Relaxed structures: Hf3Cu4Si2

In Hf3Cu4Si2, a fraction x of the Si atoms was replaced by Ge. Every composition used one cell of 9 atoms with 2 of these sites, and the atoms and the lattice relaxed.

Hf3Cu4Si2 (P-62m), relaxed in r2SCAN (VASP):
{"group": "P-62m", "cell": {"a": 6.256, "c": 3.96}, "sites": [["Cu", "1a", 0, 0, 0], ["Cu", "3g", 0, 0.7535, 0.5], ["Hf", "3f", 0, 0.4135, 0], ["Si", "2d", "1/3", "2/3", 0.5]]}

Hf3Cu4Si2 (P-62m), relaxed in PBEsol (VASP):
{"group": "P-62m", "cell": {"a": 6.23, "c": 3.942}, "sites": [["Cu", "1a", 0, 0, 0], ["Cu", "3g", 0, 0.7541, 0.5], ["Hf", "3f", 0, 0.4136, 0], ["Si", "2d", "1/3", "2/3", 0.5]]}

Hf3Cu4Si2 (P-62m), relaxed in r2SCAN-L (VASP):
{"group": "P-62m", "cell": {"a": 6.277, "c": 3.963}, "sites": [["Cu", "1a", 0, 0, 0], ["Cu", "3g", 0, 0.7532, 0.5], ["Hf", "3f", 0, 0.4149, 0], ["Si", "2d", "1/3", "2/3", 0.5]]}

Hf3Cu4SiGe (P-6), relaxed in PBEsol (VASP):
{"group": "P-6", "cell": {"a": 6.263, "c": 3.952}, "sites": [["Cu", "1e", "2/3", "1/3", 0], ["Cu", "3k", 0.4283, 0.3417, 0.5], ["Ge", "1b", 0, 0, 0.5], ["Hf", "3j", 0.0811, 0.3366, 0], ["Si", "1d", "1/3", "2/3", 0.5]]}

Hf3Cu4SiGe (P-6), relaxed in r2SCAN-L (VASP):
{"group": "P-6", "cell": {"a": 6.314, "c": 3.978}, "sites": [["Cu", "1e", "2/3", "1/3", 0], ["Cu", "3k", 0.4284, 0.3424, 0.5], ["Ge", "1b", 0, 0, 0.5], ["Hf", "3j", 0.0826, 0.3373, 0], ["Si", "1d", "1/3", "2/3", 0.5]]}

Hf3Cu4Ge2 (P-62m), relaxed in r2SCAN (VASP):
{"group": "P-62m", "cell": {"a": 6.33, "c": 3.978}, "sites": [["Cu", "1a", 0, 0, 0], ["Cu", "3g", 0, 0.7606, 0.5], ["Ge", "2d", "1/3", "2/3", 0.5], ["Hf", "3f", 0, 0.411, 0]]}

Hf3Cu4Ge2 (P-62m), relaxed in PBEsol (VASP):
{"group": "P-62m", "cell": {"a": 6.299, "c": 3.959}, "sites": [["Cu", "1a", 0, 0, 0], ["Cu", "3g", 0, 0.7607, 0.5], ["Ge", "2d", "1/3", "2/3", 0.5], ["Hf", "3f", 0, 0.4113, 0]]}

Hf3Cu4Ge2 (P-62m), relaxed in r2SCAN-L (VASP):
{"group": "P-62m", "cell": {"a": 6.354, "c": 3.989}, "sites": [["Cu", "1a", 0, 0, 0], ["Cu", "3g", 0, 0.7608, 0.5], ["Ge", "2d", "1/3", "2/3", 0.5], ["Hf", "3f", 0, 0.4122, 0]]}
